Relaxed structures: Cd2Zn2S3Se

Films of Cd2Zn2S3Se with (11-20) faces were cut to different thicknesses. Each has the bulk's composition, and bare surfaces. Indices refer to the conventional cell of the ordered crystal (R3m). The in-plane lattice was held at the bulk's, and all atoms relaxed.

Cd2Zn2S3Se (R3m), relaxed in r2SCAN+D4:
{"group": "R3m", "cell": {"a": 4.005, "c": 39.648}, "sites": [["Cd", "3a", 0, 0, 0.7516], ["Cd", "3a", 0, 0, 0.9969], ["S", "3a", 0, 0, 0.4424], ["S", "3a", 0, 0, 0.6881], ["S", "3a", 0, 0, 0.9331], ["Se", "3a", 0, 0, 0.1878], ["Zn", "3a", 0, 0, 0.2494], ["Zn", "3a", 0, 0, 0.5007]]}

The (11-20) surface of Cd2Zn2S3Se (R3m), 4.0 Å film, relaxed in HSE06:
16
Lattice="13.4882 -0.0042 0 -1.2087 6.8947 0 0 0 14.9964" pbc="T T F"
S 0.747 1.563 6.254
Se 6.813 4.852 6.327
S 3.329 6.603 6.272
S 10.377 3.252 6.534
Cd 3.078 1.524 7.088
Zn 5.441 6.666 7.116
Cd 12.759 3.296 7.205
Zn 9.039 4.976 7.205
Zn 9.644 1.529 7.791
Cd 12.155 6.743 7.792
Zn 6.046 3.218 7.88
Cd 2.473 4.972 7.908
S 9.773 6.699 8.462
Se 7.417 1.405 8.669
S 3.933 3.155 8.725
S 0.143 5.01 8.742

The (11-20) surface of Cd2Zn2S3Se (R3m), 4.0 Å film, relaxed in PBEsol:
16
Lattice="13.3489 0 0 -1.1941 6.8114 0 0 0 14.9964" pbc="T T F"
S 0.745 1.552 6.239
Se 6.743 4.793 6.321
S 3.304 6.532 6.253
S 10.267 3.21 6.525
Cd 3.048 1.509 7.115
Zn 5.384 6.585 7.13
Cd 12.627 3.26 7.228
Zn 8.944 4.913 7.217
Zn 9.541 1.507 7.779
Cd 12.029 6.666 7.768
Zn 5.981 3.179 7.866
Cd 2.45 4.915 7.881
S 9.67 6.616 8.471
Se 7.34 1.388 8.676
S 3.901 3.126 8.744
S 0.148 4.957 8.757

The (11-20) surface of Cd2Zn2S3Se (R3m), 4.0 Å film, relaxed in r2SCAN:
16
Lattice="13.4616 0.0028 0 -1.2028 6.8608 0 0 0 14.9964" pbc="T T F"
S 0.755 1.575 6.239
Se 6.8 4.823 6.338
S 3.34 6.57 6.252
S 10.35 3.248 6.547
Cd 3.079 1.512 7.103
Zn 5.43 6.625 7.118
Cd 12.732 3.291 7.23
Zn 9.012 4.956 7.216
Zn 9.614 1.526 7.78
Cd 12.131 6.722 7.766
Zn 6.032 3.195 7.878
Cd 2.478 4.942 7.893
S 9.748 6.678 8.449
Se 7.401 1.392 8.658
S 3.942 3.139 8.744
S 0.154 5.006 8.758

The (11-20) surface of Cd2Zn2S3Se (R3m), 4.0 Å film, relaxed in r2SCAN+D4:
16
Lattice="13.4168 0.0046 0 -1.1978 6.8326 0 0 0 14.9964" pbc="T T F"
S 0.752 1.57 6.228
S 3.329 6.545 6.242
Se 6.777 4.799 6.328
S 10.316 3.228 6.535
Cd 3.07 1.514 7.102
Zn 5.414 6.6 7.115
Cd 12.691 3.284 7.23
Zn 8.983 4.934 7.213
Zn 9.582 1.517 7.783
Cd 12.092 6.701 7.766
Zn 6.013 3.184 7.881
Cd 2.471 4.931 7.895
S 9.717 6.644 8.461
Se 7.375 1.383 8.668
S 3.928 3.129 8.755
S 0.154 4.986 8.769

The (11-20) surface of Cd2Zn2S3Se (R3m), 6.0 Å film, relaxed in HSE06:
24
Lattice="13.4882 -0.0042 0 -1.2087 6.8947 0 0 0 16.9928" pbc="T T F"
S 0.635 1.322 6.283
S 3.269 6.472 6.287
Se 6.778 4.745 6.361
S 10.293 3.11 6.521
Cd 3.048 1.531 6.73
Cd 12.735 3.281 6.776
Zn 5.45 6.669 6.858
Zn 9.075 4.984 6.974
Cd 0.034 0.187 8.496
Se 7.399 1.408 8.496
Zn 9.844 1.889 8.496
S 3.884 3.121 8.496
Zn 6.201 3.61 8.496
S 0.13 4.898 8.496
Cd 2.653 5.346 8.496
S 9.76 6.62 8.496
Zn 9.075 4.984 10.018
Zn 5.45 6.669 10.135
Cd 12.735 3.281 10.217
Cd 3.048 1.531 10.262
S 10.293 3.11 10.472
Se 6.778 4.745 10.632
S 0.635 1.322 10.71
S 3.269 6.472 10.706

The (11-20) surface of Cd2Zn2S3Se (R3m), 6.0 Å film, relaxed in PBEsol:
24
Lattice="13.3489 0 0 -1.1941 6.8114 0 0 0 16.9928" pbc="T T F"
S 0.623 1.293 6.277
S 3.243 6.385 6.282
Se 6.709 4.684 6.37
S 10.174 3.069 6.528
Cd 3.009 1.498 6.783
Cd 12.597 3.231 6.832
Zn 5.389 6.582 6.907
Zn 8.976 4.921 7.027
Cd 0.038 0.21 8.496
Se 7.33 1.41 8.496
Zn 9.749 1.881 8.496
S 3.863 3.1 8.496
Zn 6.151 3.59 8.496
S 0.146 4.86 8.496
Cd 2.648 5.31 8.496
S 9.664 6.565 8.496
Zn 8.976 4.921 9.966
Zn 5.389 6.582 10.086
Cd 3.009 1.498 10.209
Cd 12.597 3.231 10.161
S 10.174 3.069 10.465
Se 6.709 4.684 10.623
S 0.623 1.293 10.716
S 3.243 6.385 10.711

The (11-20) surface of Cd2Zn2S3Se (R3m), 6.0 Å film, relaxed in r2SCAN:
24
Lattice="13.4616 0.0028 0 -1.2028 6.8608 0 0 0 16.9928" pbc="T T F"
S 0.631 1.31 6.27
S 3.284 6.44 6.275
Se 6.769 4.726 6.371
S 10.259 3.099 6.53
Cd 3.041 1.519 6.747
Cd 12.702 3.268 6.798
Zn 5.441 6.631 6.884
Zn 9.049 4.958 7.006
Cd 0.032 0.202 8.496
Se 7.387 1.408 8.496
Zn 9.82 1.886 8.496
S 3.897 3.114 8.496
Zn 6.198 3.6 8.496
S 0.147 4.887 8.496
Cd 2.669 5.34 8.496
S 9.737 6.602 8.496
Zn 9.049 4.958 9.987
Zn 5.441 6.631 10.109
Cd 3.041 1.519 10.246
Cd 12.702 3.268 10.194
S 10.259 3.099 10.462
Se 6.769 4.726 10.621
S 0.631 1.31 10.722
S 3.284 6.44 10.718

The (11-20) surface of Cd2Zn2S3Se (R3m), 6.0 Å film, relaxed in r2SCAN+D4:
24
Lattice="13.4168 0.0046 0 -1.1978 6.8326 0 0 0 16.9928" pbc="T T F"
S 0.626 1.299 6.266
S 3.27 6.41 6.27
Se 6.746 4.702 6.368
S 10.224 3.081 6.528
Cd 3.03 1.519 6.746
Cd 12.662 3.261 6.798
Zn 5.423 6.606 6.882
Zn 9.02 4.939 7.005
Cd 0.033 0.208 8.496
Se 7.362 1.401 8.496
Zn 9.79 1.879 8.496
S 3.884 3.103 8.496
Zn 6.18 3.588 8.496
S 0.15 4.869 8.496
Cd 2.664 5.328 8.496
S 9.707 6.575 8.496
Zn 9.02 4.939 9.988
Zn 5.423 6.606 10.111
Cd 3.03 1.519 10.247
Cd 12.662 3.261 10.195
S 10.224 3.081 10.465
Se 6.746 4.702 10.625
S 0.626 1.299 10.727
S 3.27 6.41 10.723

The (11-20) surface of Cd2Zn2S3Se (R3m), 8.0 Å film, relaxed in HSE06:
32
Lattice="13.4882 -0.0042 0 -1.2087 6.8947 0 0 0 18.9891" pbc="T T F"
S 0.633 1.336 6.182
S 3.292 6.492 6.216
Se 6.789 4.752 6.322
S 10.283 3.1 6.555
Cd 3.023 1.49 6.78
Cd 12.721 3.225 6.89
Zn 5.444 6.638 6.929
Zn 9.041 4.939 7.108
Cd -0.011 0.108 8.279
Zn 6.161 3.524 8.338
Cd 2.606 5.274 8.301
Zn 9.819 1.813 8.424
S 3.859 3.083 8.508
Se 7.381 1.362 8.56
S 0.099 4.858 8.56
S 9.747 6.579 8.565
S 0.703 1.411 10.429
S 10.351 3.132 10.424
Se 6.777 4.81 10.429
S 3.255 6.53 10.481
Zn 9.215 5.261 10.565
Zn 6.766 0.076 10.651
Cd 3.21 1.827 10.688
Cd -0.615 3.555 10.71
Zn 9.645 1.492 11.881
Zn 6.048 3.191 12.061
Cd 12.116 6.672 12.099
Cd 2.419 4.937 12.209
S 9.678 6.548 12.435
Se 7.394 1.305 12.667
S 3.896 3.045 12.773
S 0.029 4.783 12.808

The (11-20) surface of Cd2Zn2S3Se (R3m), 8.0 Å film, relaxed in PBEsol:
32
Lattice="13.3489 0 0 -1.1941 6.8114 0 0 0 18.9891" pbc="T T F"
S 0.622 1.314 6.183
S 3.267 6.411 6.219
Se 6.722 4.692 6.34
S 10.165 3.056 6.58
Cd 2.979 1.453 6.848
Cd 12.583 3.17 6.969
Zn 5.382 6.548 6.983
Zn 8.941 4.871 7.166
Cd -0.013 0.119 8.279
Cd 2.592 5.229 8.305
Zn 9.722 1.801 8.448
Zn 6.106 3.495 8.35
S 3.832 3.056 8.526
Se 7.308 1.356 8.578
S 0.11 4.814 8.587
S 9.647 6.512 8.582
S 0.707 1.408 10.402
S 10.244 3.107 10.407
Se 6.711 4.762 10.411
Zn 9.125 5.206 10.541
S 3.235 6.461 10.463
Zn 6.703 0.09 10.639
Cd 3.189 1.823 10.684
Cd -0.61 3.525 10.71
Zn 9.538 1.466 11.823
Zn 5.979 3.143 12.006
Cd 11.985 6.575 12.02
Cd 2.382 4.858 12.141
S 9.568 6.462 12.41
Se 7.319 1.287 12.649
S 3.864 3.006 12.77
S 0.025 4.72 12.806

The (11-20) surface of Cd2Zn2S3Se (R3m), 8.0 Å film, relaxed in r2SCAN:
32
Lattice="13.4616 0.0028 0 -1.2028 6.8608 0 0 0 18.9891" pbc="T T F"
S 0.631 1.328 6.166
S 3.307 6.463 6.204
Se 6.78 4.731 6.341
S 10.251 3.089 6.575
Cd 3.013 1.473 6.804
Cd 12.689 3.205 6.928
Zn 5.434 6.6 6.954
Zn 9.014 4.911 7.14
Cd -0.019 0.115 8.27
Zn 6.158 3.513 8.349
Cd 2.615 5.262 8.296
Zn 9.795 1.811 8.437
S 3.87 3.074 8.515
Se 7.368 1.36 8.563
S 0.111 4.845 8.576
S 9.721 6.556 8.57
S 0.712 1.415 10.413
S 10.322 3.126 10.419
Se 6.767 4.79 10.427
S 3.269 6.504 10.475
Zn 6.759 0.083 10.64
Zn 9.193 5.241 10.552
Cd 3.216 1.832 10.693
Cd -0.62 3.546 10.719
Zn 9.616 1.481 11.849
Zn 6.035 3.169 12.036
Cd 12.088 6.636 12.061
Cd 2.411 4.904 12.185
S 9.649 6.519 12.414
Se 7.382 1.301 12.649
S 3.909 3.033 12.785
S 0.029 4.758 12.823

The (11-20) surface of Cd2Zn2S3Se (R3m), 8.0 Å film, relaxed in r2SCAN+D4:
32
Lattice="13.4168 0.0046 0 -1.1978 6.8326 0 0 0 18.9891" pbc="T T F"
S 0.627 1.32 6.162
S 3.295 6.436 6.201
Se 6.757 4.709 6.338
S 10.217 3.072 6.574
Cd 3.002 1.472 6.811
Cd 12.65 3.197 6.937
Zn 5.416 6.574 6.957
Zn 8.985 4.891 7.144
Cd -0.02 0.117 8.267
Zn 6.139 3.501 8.35
Cd 2.607 5.246 8.295
Zn 9.764 1.803 8.439
S 3.858 3.064 8.521
Se 7.345 1.354 8.567
S 0.112 4.827 8.585
S 9.69 6.529 8.576
S 0.711 1.411 10.404
S 10.289 3.112 10.414
Se 6.746 4.771 10.422
Zn 9.165 5.219 10.55
S 3.259 6.48 10.469
Zn 6.738 0.085 10.64
Cd 3.206 1.83 10.694
Cd -0.619 3.533 10.722
Zn 9.584 1.475 11.845
Zn 6.015 3.158 12.032
Cd 12.051 6.613 12.052
Cd 2.403 4.888 12.178
S 9.618 6.488 12.415
Se 7.356 1.292 12.651
S 3.894 3.02 12.789
S 0.028 4.736 12.827

The (11-20) surface of Cd2Zn2S3Se (R3m), 10.0 Å film, relaxed in HSE06:
40
Lattice="13.4882 -0.0042 0 -1.2087 6.8947 0 0 0 20.9855" pbc="T T F"
S 0.608 1.272 6.183
S 3.288 6.46 6.19
Se 6.79 4.729 6.341
S 10.253 3.066 6.597
Cd 3.011 1.459 6.7
Cd 12.697 3.184 6.799
Zn 5.442 6.626 6.882
Zn 9.038 4.929 7.114
Cd -0.014 0.112 8.346
Cd 2.613 5.275 8.315
S 3.86 3.076 8.408
Zn 6.17 3.524 8.387
S 0.102 4.851 8.425
Se 7.378 1.356 8.506
Zn 9.815 1.816 8.517
S 9.74 6.572 8.577
Zn 6.744 0.031 10.493
S 0.656 1.367 10.493
Cd 3.174 1.806 10.493
S 10.332 3.098 10.493
Cd -0.626 3.565 10.493
Se 6.769 4.766 10.493
Zn 9.218 5.248 10.493
S 3.23 6.495 10.493
S 9.74 6.572 12.409
Se 7.378 1.356 12.479
Zn 9.815 1.816 12.469
Cd -0.014 0.112 12.64
S 3.86 3.076 12.578
Zn 6.17 3.524 12.598
S 0.102 4.851 12.56
Cd 2.613 5.275 12.671
Zn 9.038 4.929 13.871
Zn 5.442 6.626 14.103
Cd 12.697 3.184 14.187
Cd 3.011 1.459 14.286
S 10.253 3.066 14.389
Se 6.79 4.729 14.644
S 0.608 1.272 14.803
S 3.288 6.46 14.795

The (11-20) surface of Cd2Zn2S3Se (R3m), 10.0 Å film, relaxed in PBEsol:
40
Lattice="13.3489 0 0 -1.1941 6.8114 0 0 0 20.9855" pbc="T T F"
S 0.595 1.242 6.199
S 3.264 6.374 6.206
Se 6.723 4.668 6.374
S 10.132 3.023 6.632
Cd 2.968 1.419 6.779
Cd 12.558 3.125 6.885
Zn 5.379 6.535 6.95
Zn 8.939 4.863 7.191
Cd 2.6 5.228 8.331
Cd -0.018 0.124 8.364
S 3.836 3.049 8.431
Zn 6.117 3.494 8.412
S 0.113 4.806 8.45
Se 7.306 1.349 8.534
Zn 9.717 1.802 8.546
S 9.639 6.507 8.609
Zn 6.675 0.038 10.493
S 0.65 1.357 10.493
Cd 3.142 1.796 10.493
S 10.222 3.069 10.493
Cd 12.727 3.534 10.493
Se 6.704 4.714 10.493
Zn 9.127 5.189 10.493
S 3.205 6.422 10.493
Zn 9.717 1.802 12.439
S 9.639 6.507 12.377
Se 7.306 1.349 12.452
S 0.113 4.806 12.536
Cd -0.018 0.124 12.622
S 3.836 3.049 12.554
Zn 6.117 3.494 12.574
Cd 2.6 5.228 12.655
Zn 8.939 4.863 13.795
Zn 5.379 6.535 14.036
Cd 12.558 3.125 14.101
Cd 2.968 1.419 14.207
S 10.132 3.023 14.353
Se 6.723 4.668 14.611
S 0.595 1.242 14.786
S 3.264 6.374 14.78

The (11-20) surface of Cd2Zn2S3Se (R3m), 10.0 Å film, relaxed in r2SCAN:
40
Lattice="13.4616 0.0028 0 -1.2028 6.8608 0 0 0 20.9855" pbc="T T F"
S 0.603 1.256 6.173
S 3.307 6.429 6.182
Se 6.783 4.711 6.365
S 10.219 3.055 6.622
Cd 3 1.439 6.724
Cd 12.665 3.162 6.832
Zn 5.432 6.589 6.915
Zn 9.013 4.902 7.157
Cd 13.439 0.123 8.347
Cd 2.625 5.262 8.314
S 3.872 3.065 8.411
Zn 6.167 3.512 8.4
S 0.116 4.837 8.43
Se 7.365 1.353 8.518
Zn 9.789 1.812 8.532
S 9.714 6.549 8.592
Zn 6.734 0.036 10.493
S 0.654 1.367 10.493
Cd 3.169 1.808 10.493
S 10.3 3.091 10.493
Cd 12.828 3.564 10.493
Se 6.758 4.747 10.493
Zn 9.194 5.227 10.493
S 3.242 6.469 10.493
S 9.714 6.549 12.393
Se 7.365 1.353 12.467
Zn 9.789 1.812 12.453
Cd 13.439 0.123 12.639
S 3.872 3.065 12.575
Zn 6.167 3.512 12.586
S 0.116 4.837 12.555
Cd 2.625 5.262 12.672
Zn 9.013 4.902 13.829
Zn 5.432 6.589 14.07
Cd 12.665 3.162 14.153
Cd 3 1.439 14.262
S 10.219 3.055 14.363
Se 6.783 4.711 14.621
S 0.603 1.256 14.813
S 3.307 6.429 14.803

The (11-20) surface of Cd2Zn2S3Se (R3m), 10.0 Å film, relaxed in r2SCAN+D4:
40
Lattice="13.4168 0.0046 0 -1.1978 6.8326 0 0 0 20.9855" pbc="T T F"
S 0.598 1.245 6.174
S 3.295 6.4 6.183
Se 6.76 4.688 6.367
S 10.185 3.037 6.626
Cd 2.989 1.437 6.731
Cd 12.625 3.154 6.84
Zn 5.415 6.564 6.921
Zn 8.984 4.883 7.163
Cd 2.619 5.247 8.319
Cd 13.393 0.128 8.352
S 3.86 3.055 8.418
Zn 6.149 3.5 8.406
S 0.119 4.819 8.438
Se 7.342 1.348 8.525
Zn 9.759 1.805 8.539
S 9.683 6.523 8.599
Zn 6.712 0.036 10.493
S 0.651 1.362 10.493
Cd 3.156 1.804 10.493
S 10.266 3.078 10.493
Cd 12.783 3.554 10.493
Se 6.737 4.727 10.493
Zn 9.166 5.205 10.493
S 3.231 6.444 10.493
Zn 9.759 1.805 12.447
S 9.683 6.523 12.386
Se 7.342 1.348 12.46
S 0.119 4.819 12.548
Cd 13.393 0.128 12.634
S 3.86 3.055 12.568
Zn 6.149 3.5 12.58
Cd 2.619 5.247 12.667
Zn 8.984 4.883 13.822
Cd 12.625 3.154 14.145
Zn 5.415 6.564 14.064
Cd 2.989 1.437 14.254
S 10.185 3.037 14.36
Se 6.76 4.688 14.618
S 0.598 1.245 14.811
S 3.295 6.4 14.802
